Relaxed structures from a DFT study of Mg on Pb's site in PbZrO3 (Pbam)

They can include metastable forms and reference structures, such as a clean host or a free molecule. Learned potentials proposed many of the starting structures, and made any amorphous part.

A periodic cell (1 Mg, 48 O, 15 Pb and 16 Zr atoms, charge -2), relaxed in HSE06:
80
Lattice="-5.9157 0 8.2202 5.9157 0 8.2202 0 11.8259 0" pbc="T T T"
O 0.291 2.656 1.705
O -0.143 8.985 1.702
Zr 1.407 4.408 2.01
Zr -1.388 7.338 2.031
O -0.064 5.786 2.139
O -0.053 11.773 2.451
Pb 1.126 1.426 4.028
Pb 1.841 7.601 4.043
O -1.27 1.819 4.114
O 1.596 4.065 4.084
Pb -1.861 4.502 4.117
O -1.487 7.596 4.057
O 1.307 10.033 4.061
Pb -1.084 10.321 4.151
O -2.926 5.846 5.843
O 2.982 5.869 5.85
O 0.025 11.815 5.806
O -3.12 8.714 6.028
O -2.918 11.807 6.029
O 2.964 11.814 6.006
Zr 4.35 1.464 6.131
Zr 1.421 4.46 6.13
O -0.013 5.884 6.112
Zr -1.434 7.347 6.139
Zr 1.551 10.357 6.143
Zr -1.517 1.453 6.174
O 3.154 3.084 6.343
O 2.787 8.704 6.291
O -0.178 9.002 6.279
Zr -4.368 10.443 6.33
O 0.213 2.813 6.43
O -2.727 3.061 6.371
O -1.168 1.186 8.218
O 4.569 1.204 8.219
Mg -5.268 1.571 8.219
Pb 1.18 1.576 8.216
Pb -1.824 4.303 8.218
Pb 4.111 4.378 8.217
O -4.136 4.547 8.217
O 1.787 4.708 8.217
O 4.063 7.047 8.217
Pb 1.77 7.443 8.216
O -1.67 7.492 8.217
Pb -4.199 7.907 8.219
Pb -1.23 10.076 8.214
Pb 4.678 10.406 8.221
O 1.288 10.507 8.217
O -4.909 11.391 8.216
O 0.212 2.814 10.003
O -2.727 3.062 10.061
O 3.155 3.085 10.093
O 2.789 8.707 10.138
Zr -4.368 10.445 10.105
O -0.178 9.003 10.152
Zr -1.517 1.454 10.263
Zr 4.347 1.462 10.304
Zr 1.419 4.46 10.303
O -0.014 5.883 10.321
Zr -1.435 7.348 10.295
Zr 1.55 10.353 10.291
O -3.119 8.714 10.407
O -2.919 11.809 10.408
O 2.959 11.817 10.43
O -2.925 5.845 10.586
O 2.979 5.872 10.585
O 0.026 11.817 10.634
O -1.271 1.823 12.322
O 1.595 4.067 12.349
Pb -1.857 4.505 12.316
Pb -1.084 10.318 12.287
Pb 1.128 1.417 12.404
O -1.488 7.59 12.377
Pb 1.842 7.598 12.396
O 1.307 10.034 12.373
O -0.05 11.776 13.978
O -0.063 5.786 14.294
Zr 1.407 4.405 14.424
Zr -1.387 7.338 14.405
O 0.289 2.657 14.736
O -0.144 8.987 14.73

A periodic cell (1 Mg, 48 O, 15 Pb and 16 Zr atoms, charge +1, net moment 1 μB), relaxed in HSE06:
80
Lattice="-5.9157 0 8.2202 5.9157 0 8.2202 0 11.8259 0" pbc="T T T"
O 0.277 2.647 1.577
O -0.161 9.021 1.622
Zr 1.379 4.346 1.992
Zr -1.428 7.328 2.044
O -0.026 5.852 2.118
O -0.049 11.779 2.479
Pb 1.834 7.293 4.044
O -1.296 1.854 4.104
O 1.586 4.117 4.067
O -1.606 7.702 4.088
O 1.333 10.014 4.089
Pb 1.171 1.432 4.175
Pb -1.13 10.386 4.153
Pb -1.838 4.401 4.257
O -3.008 5.952 5.829
O 2.891 5.99 5.826
O -0.026 11.81 5.791
O 2.901 0.055 5.939
O -2.96 0.048 5.972
O -0.063 5.85 6.03
Zr 4.372 1.448 6.11
Zr 1.429 4.447 6.145
Zr -4.346 10.43 6.148
Zr -1.531 1.479 6.177
Zr -1.409 7.382 6.154
Zr 1.571 10.348 6.155
O -2.698 3.167 6.303
O 0.234 2.792 6.354
O 3.182 3.093 6.366
O -3.129 8.804 6.431
O -0.145 8.979 6.402
O 2.866 8.823 6.484
O 4.636 0.869 8.216
O -1.206 1.23 8.218
Mg -5.231 1.376 8.217
Pb 1.211 1.562 8.217
Pb -1.73 4.433 8.216
Pb 4.14 4.373 8.213
O 1.762 4.686 8.217
O -4.074 4.757 8.216
O 4.123 6.989 8.217
O -1.744 7.072 8.217
Pb -4.127 7.415 8.221
Pb 1.809 7.481 8.22
Pb -1.142 10.25 8.219
Pb 4.863 10.29 8.222
O 1.198 10.698 8.215
O -4.767 11.082 8.217
O 2.875 8.834 9.941
O -3.124 8.808 10.003
O -0.14 8.975 10.03
O 0.236 2.79 10.08
O 3.185 3.099 10.067
O -2.697 3.17 10.129
Zr 4.371 1.449 10.324
Zr -1.532 1.48 10.258
Zr 1.43 4.448 10.288
Zr -1.408 7.382 10.282
Zr 1.57 10.349 10.279
Zr -4.345 10.43 10.286
O -0.067 5.846 10.403
O -2.963 0.053 10.467
O 2.895 0.062 10.49
O -3.01 5.954 10.605
O 2.886 5.998 10.607
O -0.028 11.809 10.643
Pb -1.836 4.406 12.177
Pb 1.17 1.435 12.256
O -1.295 1.856 12.33
O -1.605 7.699 12.347
O 1.336 10.016 12.344
Pb -1.131 10.389 12.283
O 1.587 4.118 12.366
Pb 1.833 7.289 12.399
O -0.048 11.779 13.951
O -0.023 5.853 14.315
Zr 1.379 4.345 14.441
Zr -1.428 7.329 14.392
O -0.165 9.022 14.814
O 0.276 2.647 14.857

A periodic cell (1 Mg, 48 O, 15 Pb and 16 Zr atoms, charge +2), relaxed in HSE06:
80
Lattice="-5.9157 0 8.2202 5.9157 0 8.2202 0 11.8259 0" pbc="T T T"
O 0.453 2.516 1.734
O -0.076 8.96 1.749
Zr -1.385 7.33 2.077
Zr 1.479 10.329 2.083
O -0.073 5.746 2.217
O -0.133 11.782 2.52
Pb 0.979 1.458 3.73
O -1.222 1.958 4.058
O 1.484 3.557 4.117
Pb -1.798 4.41 4.146
O -1.627 7.709 4.116
O 1.353 9.979 4.103
Pb 1.814 7.341 4.233
Pb -1.187 10.283 4.25
O 0.311 0.309 5.53
O 2.935 5.872 5.769
O -2.986 5.955 5.898
O 0.042 5.894 5.963
O -2.743 11.748 5.97
O 3.126 11.726 6.027
Zr 1.619 10.382 6.131
Zr -1.47 1.528 6.176
Zr 4.393 1.472 6.176
Zr 1.47 4.372 6.187
Zr -1.371 7.343 6.184
Zr -4.303 10.453 6.228
O -2.713 3.095 6.273
O -0.232 9.102 6.313
O 2.816 8.749 6.406
O -3.128 8.766 6.438
O 3.146 3.049 6.452
O 0.101 2.93 6.621
Pb -4.113 7.416 8.129
O -1.257 1.142 8.243
Pb -1.64 4.394 8.207
Pb 4.157 4.397 8.224
O 1.775 4.711 8.228
O 4.155 7.034 8.237
O -1.727 7.069 8.239
Pb 4.672 10.216 8.195
O 1.17 10.67 8.181
O 4.639 1.125 8.257
Mg -5.205 1.349 8.254
Pb 1.19 1.538 8.258
O -4.101 4.706 8.254
Pb 1.819 7.477 8.297
Pb -1.165 10.238 8.273
O -4.659 11.086 8.272
O 2.888 8.841 9.985
O -3.037 8.9 10.002
O -0.074 8.865 10.032
O 0.237 2.761 10.095
O -2.589 3.238 10.142
O 3.189 3.155 10.123
Zr 4.249 1.427 10.245
Zr -4.448 4.383 10.215
Zr -1.537 1.49 10.314
Zr 1.427 4.468 10.3
Zr -1.439 7.399 10.313
Zr 1.51 10.324 10.312
O 2.799 0.094 10.43
O -0.162 5.767 10.423
O 2.86 6.016 10.597
O -0.175 11.71 10.602
O -3.321 0.414 10.834
O -3.08 5.908 10.752
Pb -1.647 4.477 12.175
Pb 1.149 1.496 12.338
O -1.206 1.866 12.369
O 1.54 4.109 12.366
O -1.589 7.676 12.361
O 1.39 10.055 12.37
Pb 1.853 7.366 12.456
Pb -1.1 10.379 12.473
O 0.048 11.804 14.039
O -0.007 5.828 14.338
Zr -1.376 7.331 14.396
Zr 1.422 4.338 14.45
O -0.11 8.959 14.716
O 0.331 2.639 14.845

A periodic cell (1 Mg, 48 O, 15 Pb and 16 Zr atoms), relaxed in DD-RSH-CAM:
80
Lattice="-5.9157 0 8.2202 5.9157 0 8.2202 0 11.8259 0" pbc="T T T"
O 0.333 2.671 1.65
O -0.135 8.958 1.742
Zr 1.402 4.394 1.998
Zr -1.378 7.33 2.048
O -0.037 5.825 2.101
O -0.073 11.796 2.444
Pb 1.101 1.48 4.101
O -1.283 1.843 4.101
O 1.616 4.12 4.07
Pb 1.908 7.366 4.116
O -1.633 7.676 4.096
O 1.308 10.067 4.091
Pb -1.865 4.338 4.201
Pb -1.076 10.33 4.153
O -0.038 11.806 5.829
O -3 5.961 5.852
O 2.905 5.962 5.857
O 2.91 0.038 6.009
O -2.989 0.064 6.011
O -0.03 5.875 6.049
Zr 1.427 4.465 6.136
Zr -1.547 1.448 6.162
Zr 4.346 1.43 6.151
Zr -1.403 7.345 6.157
Zr -4.379 10.426 6.184
Zr 1.564 10.366 6.153
O 0.239 2.804 6.34
O 3.199 3.117 6.314
O -2.673 3.167 6.286
O -0.18 8.984 6.349
O -3.131 8.823 6.44
O 2.803 8.766 6.372
O 4.626 1.192 8.219
O -1.22 1.339 8.217
Mg -5.268 1.517 8.219
Pb 1.144 1.654 8.216
Pb -1.757 4.326 8.217
Pb 4.097 4.309 8.216
O 1.76 4.578 8.218
O -4.054 4.695 8.218
O 4.139 7.124 8.216
O -1.729 7.154 8.217
Pb -4.078 7.472 8.219
Pb 1.854 7.542 8.218
Pb -1.129 10.166 8.218
Pb 4.758 10.212 8.218
O 1.209 10.545 8.216
O -4.8 11.005 8.217
O -3.129 8.825 9.993
O 0.243 2.802 10.098
O 3.203 3.119 10.125
O -2.671 3.17 10.149
O 2.807 8.771 10.058
O -0.178 8.982 10.082
Zr -4.381 10.424 10.25
Zr -1.547 1.448 10.272
Zr 4.344 1.427 10.283
Zr 1.427 4.467 10.297
Zr -1.404 7.346 10.278
Zr 1.563 10.363 10.282
O 2.906 0.041 10.424
O -2.995 0.069 10.424
O -0.034 5.872 10.385
O -3.002 5.963 10.583
O 2.903 5.965 10.579
O -0.039 11.807 10.606
Pb -1.864 4.344 12.226
Pb 1.1 1.481 12.323
O -1.283 1.844 12.333
Pb 1.908 7.361 12.333
O -1.634 7.675 12.338
O 1.309 10.067 12.341
Pb -1.075 10.332 12.29
O 1.617 4.121 12.363
O -0.073 11.796 13.988
O -0.034 5.827 14.332
Zr 1.402 4.39 14.436
Zr -1.377 7.329 14.387
O -0.136 8.959 14.688
O 0.33 2.671 14.788

A periodic cell (1 Mg, 48 O, 15 Pb and 16 Zr atoms, charge -2), relaxed in DD-RSH-CAM:
80
Lattice="-5.9157 0 8.2202 5.9157 0 8.2202 0 11.8259 0" pbc="T T T"
O 0.301 2.648 1.739
O -0.149 8.992 1.73
Zr 1.402 4.426 1.995
Zr -1.387 7.306 2.033
O -0.027 5.816 2.086
O -0.022 11.781 2.458
Pb 1.094 1.473 3.966
O -1.265 1.787 4.101
O 1.638 4.129 4.075
O -1.553 7.537 4.059
Pb 1.849 7.71 4.067
O 1.315 10.038 4.059
Pb -1.049 10.324 4.141
Pb -1.913 4.448 4.198
O 0.024 11.799 5.822
O -2.887 5.804 5.931
O 3.018 5.816 6.002
O -3.129 8.711 6.024
O 2.985 11.787 6.029
Zr 4.33 1.454 6.146
Zr 1.41 4.491 6.117
O -0.008 5.894 6.115
Zr -1.431 7.331 6.123
Zr 1.544 10.393 6.15
O -2.916 11.806 6.053
Zr -1.507 1.438 6.165
O 2.76 8.699 6.216
O -0.188 8.989 6.232
O 3.133 3.038 6.336
O -2.716 3.057 6.292
Zr -4.365 10.452 6.339
O 0.205 2.829 6.354
O 4.589 1.232 8.219
O -1.198 1.361 8.218
Mg -5.298 1.571 8.219
Pb 1.166 1.793 8.217
Pb -1.84 4.226 8.218
Pb 4.005 4.374 8.218
O -4.123 4.456 8.217
O 1.704 4.469 8.217
O 4.093 7.245 8.216
O -1.651 7.59 8.216
Pb 1.808 7.65 8.218
Pb -4.157 7.894 8.218
Pb -1.272 9.969 8.212
O 1.383 10.302 8.217
Pb 4.701 10.303 8.218
O -4.92 11.379 8.216
O 0.204 2.831 10.081
O 3.134 3.039 10.102
O -2.717 3.058 10.141
Zr -4.365 10.453 10.095
O 2.76 8.701 10.215
O -0.188 8.991 10.198
Zr -1.508 1.439 10.271
Zr 4.327 1.452 10.289
Zr 1.408 4.493 10.317
O -0.01 5.895 10.319
Zr -1.432 7.334 10.31
Zr 1.541 10.39 10.285
O 3.016 5.819 10.432
O -3.129 8.71 10.409
O -2.918 11.808 10.385
O 2.98 11.789 10.407
O -2.886 5.803 10.498
O 0.024 11.802 10.618
Pb -1.909 4.457 12.235
O -1.265 1.791 12.335
Pb -1.049 10.323 12.299
O 1.635 4.129 12.359
O -1.553 7.531 12.375
Pb 1.85 7.707 12.37
O 1.315 10.037 12.374
Pb 1.095 1.467 12.461
O -0.021 11.782 13.973
O -0.027 5.815 14.348
Zr 1.402 4.424 14.44
Zr -1.386 7.306 14.401
O 0.299 2.65 14.702
O -0.149 8.993 14.702

A periodic cell (1 Mg, 48 O, 15 Pb and 16 Zr atoms, charge +1, net moment 1 μB), relaxed in DD-RSH-CAM:
80
Lattice="-5.9157 0 8.2202 5.9157 0 8.2202 0 11.8259 0" pbc="T T T"
O 0.269 2.671 1.58
O -0.194 9.049 1.651
Zr 1.365 4.369 1.989
Zr -1.431 7.317 2.035
O -0.011 5.873 2.088
O -0.038 11.795 2.472
Pb 1.89 7.347 4.029
O -1.293 1.832 4.105
O 1.611 4.136 4.061
O -1.629 7.67 4.09
O 1.313 10.043 4.089
Pb 1.126 1.465 4.213
Pb -1.083 10.357 4.158
Pb -1.87 4.355 4.272
O -0.019 11.821 5.811
O -2.994 5.949 5.855
O 2.916 5.956 5.866
O -2.948 0.044 6.007
O 2.925 0.022 5.981
Zr 4.37 1.429 6.107
Zr 1.433 4.468 6.137
O -0.045 5.859 6.051
Zr -4.339 10.449 6.139
Zr -1.535 1.462 6.177
Zr -1.392 7.354 6.156
Zr 1.58 10.348 6.159
O 0.248 2.791 6.308
O -2.692 3.167 6.289
O 3.181 3.065 6.366
O -3.171 8.791 6.388
O 2.806 8.769 6.417
O -0.185 8.996 6.363
O 4.672 0.889 8.217
O -1.207 1.338 8.218
Mg -5.245 1.444 8.218
Pb 1.189 1.655 8.217
Pb 4.095 4.342 8.215
Pb -1.768 4.372 8.217
O 1.738 4.583 8.217
O -4.065 4.714 8.217
O 4.11 7.054 8.217
O -1.742 7.166 8.217
Pb -4.085 7.43 8.22
Pb 1.825 7.528 8.219
Pb -1.111 10.183 8.218
Pb 4.917 10.328 8.218
O 1.206 10.588 8.216
O -4.777 11.063 8.216
O -3.168 8.794 10.045
O 2.808 8.773 10.014
O 0.25 2.791 10.127
O 3.183 3.068 10.069
O -2.69 3.17 10.143
O -0.183 8.995 10.068
Zr 4.369 1.429 10.326
Zr -1.536 1.463 10.257
Zr 1.433 4.47 10.297
Zr -1.392 7.355 10.279
Zr 1.579 10.348 10.275
Zr -4.339 10.449 10.294
O -2.951 0.047 10.43
O 2.921 0.026 10.45
O -0.047 5.857 10.383
O -2.995 5.95 10.577
O 2.914 5.959 10.568
O -0.021 11.822 10.623
Pb 1.127 1.467 12.217
Pb -1.87 4.36 12.161
O -1.293 1.834 12.329
O -1.63 7.668 12.345
O 1.314 10.045 12.343
Pb -1.082 10.36 12.279
O 1.611 4.136 12.372
Pb 1.889 7.347 12.413
O -0.039 11.793 13.961
O -0.009 5.873 14.345
Zr 1.365 4.367 14.445
Zr -1.43 7.317 14.401
O -0.194 9.048 14.783
O 0.268 2.671 14.854

A periodic cell (1 Mg, 48 O, 15 Pb and 16 Zr atoms, charge +2), relaxed in DD-RSH-CAM:
80
Lattice="-5.9157 0 8.2202 5.9157 0 8.2202 0 11.8259 0" pbc="T T T"
O 0.457 2.527 1.739
O -0.099 8.989 1.791
Zr -1.373 7.297 2.071
Zr 1.476 10.32 2.086
O -0.042 5.766 2.189
O -0.119 11.818 2.526
Pb 0.968 1.464 3.71
O -1.227 1.956 4.047
O 1.485 3.532 4.114
O -1.626 7.682 4.117
O 1.315 9.997 4.106
Pb -1.828 4.346 4.15
Pb -1.13 10.228 4.226
Pb 1.871 7.365 4.252
O 0.308 0.327 5.505
O 2.939 5.868 5.8
O -2.984 5.98 5.949
O 0.053 5.88 5.987
O 3.108 11.735 6.039
O -2.771 11.793 6.001
Zr 1.626 10.394 6.131
Zr -1.46 1.525 6.164
Zr 4.384 1.454 6.183
Zr 1.474 4.362 6.179
Zr -1.339 7.307 6.179
Zr -4.288 10.488 6.222
O -2.681 3.121 6.261
O -0.244 9.09 6.299
O 2.79 8.746 6.361
O -3.158 8.775 6.395
O 3.153 3.04 6.455
O 0.106 2.927 6.609
Pb -4.06 7.419 8.094
O -1.274 1.219 8.247
Pb -1.665 4.327 8.198
Pb 4.101 4.331 8.227
O 1.764 4.636 8.233
O -1.718 7.143 8.234
O 4.166 7.131 8.235
Pb 4.736 10.191 8.182
O 1.17 10.592 8.176
O 4.651 1.164 8.261
Mg -5.225 1.395 8.253
Pb 1.131 1.599 8.297
O -4.086 4.66 8.256
Pb 1.858 7.533 8.299
Pb -1.133 10.174 8.27
O -4.704 11.056 8.271
O 2.835 8.817 10.038
O -3.068 8.884 10.019
O 0.22 2.792 10.122
O 3.184 3.132 10.128
O -0.12 8.895 10.054
Zr 4.238 1.403 10.244
O -2.589 3.231 10.163
Zr -4.449 4.385 10.21
Zr -1.555 1.464 10.33
Zr 1.43 4.499 10.305
Zr -1.434 7.39 10.314
Zr 1.508 10.337 10.308
O 2.811 0.068 10.411
O -0.144 5.791 10.431
O 2.899 5.987 10.547
O -0.164 11.737 10.572
O -3.051 5.879 10.744
O -3.335 0.421 10.835
Pb -1.664 4.449 12.119
Pb 1.116 1.538 12.346
O -1.211 1.842 12.376
O 1.586 4.123 12.37
O -1.613 7.652 12.363
O 1.349 10.081 12.368
Pb 1.901 7.434 12.476
Pb -1.056 10.338 12.497
O 0.034 11.805 14.058
O 0.011 5.837 14.35
Zr -1.366 7.301 14.402
Zr 1.422 4.355 14.456
O -0.14 8.968 14.672
O 0.343 2.649 14.821

A periodic cell (48 O, 16 Pb and 16 Zr atoms), relaxed in DD-RSH-CAM:
80
Lattice="-5.9157 0 8.2202 5.9157 0 8.2202 0 11.8259 0" pbc="T T T"
O 0.225 2.828 1.94
O -0.193 8.989 1.872
Zr 1.402 4.524 2.06
O 0.008 5.938 2.134
Zr -1.422 7.355 2.066
O 0.026 0.007 2.358
Pb 1.085 1.621 4.073
O -1.294 1.785 4.105
O 1.673 4.163 4.101
O -1.686 7.645 4.108
Pb 1.849 7.63 4.102
O 1.33 10.026 4.117
Pb -1.887 4.364 4.156
Pb -1.085 10.331 4.214
O 0.007 11.808 5.848
O -2.913 5.86 5.979
O 2.996 5.858 5.992
O -2.908 11.799 6.044
Zr 1.416 4.517 6.144
O 0.003 5.93 6.078
O 2.986 11.82 6.089
Zr -1.526 1.445 6.163
Zr 4.375 1.449 6.17
Zr -1.421 7.345 6.155
Zr -4.379 10.438 6.154
Zr 1.567 10.429 6.17
O 0.21 2.833 6.293
O -2.748 3.071 6.301
O 3.146 3.056 6.349
O -3.2 8.724 6.251
O 2.716 8.72 6.287
O -0.239 9.03 6.267
O -1.203 1.4 8.221
O 4.754 1.367 8.221
Pb -4.771 1.758 8.219
Pb 1.169 1.79 8.218
Pb -1.869 4.244 8.218
Pb 4.032 4.296 8.218
O -4.214 4.447 8.22
O 1.689 4.483 8.22
O 4.151 7.343 8.22
O -1.727 7.41 8.22
Pb 1.834 7.592 8.222
Pb -4.104 7.662 8.222
Pb -1.124 10.11 8.221
Pb 4.809 10.123 8.221
O -4.663 10.433 8.219
O 1.22 10.408 8.219
O 0.212 2.831 10.15
O -2.746 3.074 10.141
O 3.148 3.059 10.094
O -3.197 8.727 10.187
O 2.719 8.724 10.15
O -0.237 9.028 10.17
Zr -1.526 1.445 10.277
Zr 4.375 1.448 10.27
Zr 1.415 4.517 10.295
Zr -1.422 7.346 10.286
Zr -4.379 10.438 10.286
Zr 1.567 10.428 10.27
O -0.001 5.928 10.363
O 2.992 5.862 10.447
O -2.91 11.801 10.396
O 2.983 11.822 10.351
O -2.915 5.862 10.46
O 0.006 11.808 10.593
Pb -1.085 10.334 12.23
O -1.295 1.785 12.336
O 1.673 4.163 12.338
Pb -1.886 4.366 12.277
O -1.686 7.644 12.333
Pb 1.849 7.629 12.345
O 1.33 10.026 12.322
Pb 1.084 1.621 12.362
O 0.026 0.006 14.081
O 0.011 5.94 14.306
Zr 1.402 4.524 14.379
Zr -1.421 7.354 14.375
O 0.223 2.829 14.502
O -0.194 8.99 14.566

A periodic cell (1 Mg, 48 O, 15 Pb and 16 Zr atoms, charge -1, net moment 1 μB), relaxed in HSE06:
80
Lattice="-5.9157 0 8.2202 5.9157 0 8.2202 0 11.8259 0" pbc="T T T"
O 0.3 2.649 1.67
O -0.128 8.967 1.699
Zr 1.397 4.381 1.998
Zr -1.398 7.338 2.046
O -0.025 5.829 2.126
O -0.051 11.77 2.467
Pb 1.868 7.511 3.986
Pb 1.13 1.435 4.079
O -1.28 1.828 4.106
O 1.604 4.08 4.075
O -1.545 7.635 4.075
O 1.31 10.04 4.073
Pb -1.864 4.47 4.178
Pb -1.125 10.367 4.161
O -2.952 5.888 5.831
O -0.007 11.804 5.799
O 2.967 5.891 5.853
O -2.941 0.003 5.997
O 2.951 11.824 5.988
Zr 4.354 1.462 6.143
Zr 1.428 4.46 6.129
O -0.031 5.871 6.08
O -3.139 8.728 6.127
Zr 1.561 10.353 6.131
Zr -1.53 1.462 6.17
Zr -1.41 7.363 6.158
O -2.708 3.109 6.347
O -0.167 8.997 6.346
Zr -4.388 10.431 6.257
O 0.22 2.804 6.398
O 3.154 3.077 6.356
O 2.812 8.746 6.366
O 4.597 1.144 8.217
O -1.185 1.183 8.218
Mg -5.26 1.47 8.218
Pb 1.194 1.595 8.216
Pb -1.793 4.36 8.218
Pb 4.105 4.389 8.216
O -4.106 4.64 8.217
O 1.776 4.689 8.217
O 4.104 7.04 8.217
O -1.741 7.319 8.217
Pb 1.804 7.46 8.22
Pb -4.188 7.743 8.218
Pb -1.125 10.198 8.216
Pb 4.675 10.324 8.22
O 1.221 10.591 8.217
O -4.845 11.273 8.216
O 0.22 2.804 10.036
O -2.709 3.109 10.084
O 3.156 3.079 10.079
O 2.815 8.75 10.064
O -0.166 8.997 10.086
Zr -4.387 10.432 10.177
Zr -1.53 1.464 10.266
Zr 4.353 1.462 10.292
Zr 1.428 4.46 10.305
Zr -1.411 7.364 10.276
O -3.136 8.73 10.311
Zr 1.56 10.352 10.303
O -2.941 0.004 10.44
O 2.949 0.001 10.445
O -0.032 5.87 10.354
O -2.953 5.888 10.601
O 2.963 5.896 10.582
O -0.008 11.804 10.637
O -1.28 1.831 12.33
Pb -1.861 4.477 12.257
Pb -1.125 10.366 12.274
Pb 1.131 1.433 12.355
O 1.604 4.081 12.358
O -1.545 7.629 12.36
O 1.312 10.041 12.36
Pb 1.867 7.507 12.452
O -0.05 11.771 13.964
O -0.025 5.829 14.308
Zr 1.396 4.38 14.437
Zr -1.398 7.34 14.39
O -0.128 8.968 14.736
O 0.3 2.648 14.766

A periodic cell (1 Mg, 48 O, 15 Pb and 16 Zr atoms, charge -1, net moment 1 μB), relaxed in DD-RSH-CAM:
80
Lattice="-5.9157 0 8.2202 5.9157 0 8.2202 0 11.8259 0" pbc="T T T"
O 0.314 2.652 1.693
O -0.134 8.97 1.715
Zr 1.401 4.399 1.994
Zr -1.395 7.309 2.047
O -0.014 5.832 2.107
O -0.054 11.778 2.462
Pb 1.897 7.571 3.991
Pb 1.093 1.501 4.072
O -1.274 1.817 4.107
O 1.624 4.103 4.075
O -1.576 7.612 4.078
O 1.301 10.054 4.08
Pb -1.901 4.407 4.188
Pb -1.083 10.33 4.182
O -0.016 11.798 5.84
O -2.943 5.885 5.873
O 2.978 5.872 5.927
O -2.958 0.015 6.025
O 2.941 0.005 6.018
Zr 4.349 1.438 6.146
Zr 1.425 4.479 6.129
O -0.025 5.873 6.104
Zr -1.408 7.332 6.149
O -3.155 8.739 6.112
Zr 1.565 10.374 6.14
Zr -1.534 1.441 6.162
Zr -4.398 10.453 6.247
O 0.235 2.801 6.342
O -2.689 3.117 6.296
O 3.176 3.075 6.32
O 2.794 8.745 6.327
O -0.187 8.996 6.294
O 4.6 1.209 8.218
O -1.208 1.351 8.218
Mg -5.275 1.504 8.218
Pb 1.157 1.69 8.217
Pb -1.805 4.256 8.219
Pb 4.06 4.312 8.217
O 1.744 4.534 8.217
O -4.085 4.559 8.217
O 4.123 7.152 8.217
O -1.704 7.445 8.217
Pb 1.854 7.554 8.219
Pb -4.146 7.751 8.218
Pb -1.117 10.077 8.216
Pb 4.718 10.254 8.219
O 1.23 10.449 8.216
O -4.877 11.275 8.216
O 0.234 2.801 10.093
O -2.689 3.117 10.136
O 3.178 3.077 10.117
O 2.796 8.748 10.102
O -0.186 8.995 10.138
Zr -4.398 10.453 10.186
Zr -1.535 1.442 10.275
Zr 4.348 1.437 10.288
Zr 1.425 4.48 10.305
O -0.026 5.872 10.33
Zr -1.409 7.334 10.285
O -3.152 8.741 10.324
Zr 1.564 10.373 10.295
O -2.96 0.017 10.412
O 2.939 0.006 10.416
O 2.975 5.876 10.507
O -2.942 5.884 10.558
O -0.017 11.798 10.597
Pb -1.899 4.414 12.244
O -1.274 1.819 12.329
Pb -1.083 10.331 12.254
Pb 1.093 1.499 12.362
O 1.623 4.104 12.358
O -1.576 7.607 12.356
Pb 1.897 7.566 12.449
O 1.302 10.053 12.353
O -0.053 11.779 13.969
O -0.013 5.833 14.327
Zr 1.401 4.399 14.441
Zr -1.395 7.309 14.388
O 0.314 2.652 14.744
O -0.133 8.971 14.719
